Relaxed structures: NaInO2

A uniaxial stress strained NaInO2 along [11-20]. Positive strain is tensile. Indices refer to the conventional cell of the ordered crystal (R-3m). The atoms and the rest of the lattice relaxed, so that the only stress is the imposed one.

NaInO2 (R-3m), -2% uniaxial strain along [11-20], relaxed in PBEsol (VASP):
{"group": "C2/m", "cell": {"a": 5.654, "b": 3.18, "c": 5.804, "beta": 108.98}, "sites": [["In", "2a", 0, 0, 0], ["Na", "2d", 0, 0.5, 0.5], ["O", "4i", 0.2391, 0.5, 0.2154]]}

NaInO2 (R-3m), -1% uniaxial strain along [11-20], relaxed in PBEsol (VASP):
{"group": "C2/m", "cell": {"a": 5.637, "b": 3.213, "c": 5.789, "beta": 108.96}, "sites": [["In", "2a", 0, 0, 0], ["Na", "2d", 0, 0.5, 0.5], ["O", "4i", 0.2386, 0.5, 0.215]]}

NaInO2 (R-3m), +1% uniaxial strain along [11-20], relaxed in PBEsol (VASP):
{"group": "C2/m", "cell": {"a": 5.604, "b": 3.278, "c": 5.761, "beta": 108.87}, "sites": [["In", "2a", 0, 0, 0], ["Na", "2d", 0, 0.5, 0.5], ["O", "4i", 0.2378, 0.5, 0.2142]]}

NaInO2 (R-3m), +2% uniaxial strain along [11-20], relaxed in PBEsol (VASP):
{"group": "C2/m", "cell": {"a": 5.588, "b": 3.31, "c": 5.747, "beta": 108.8}, "sites": [["In", "2a", 0, 0, 0], ["Na", "2d", 0, 0.5, 0.5], ["O", "4i", 0.2374, 0.5, 0.2139]]}

NaInO2 (R-3m), +2% uniaxial strain along [11-20], other dimensions held, relaxed in PBEsol (VASP):
{"group": "C2/m", "cell": {"a": 5.621, "b": 3.31, "c": 5.775, "beta": 108.93}, "sites": [["In", "2a", 0, 0, 0], ["Na", "2d", 0, 0.5, 0.5], ["O", "4i", 0.2374, 0.5, 0.2128]]}
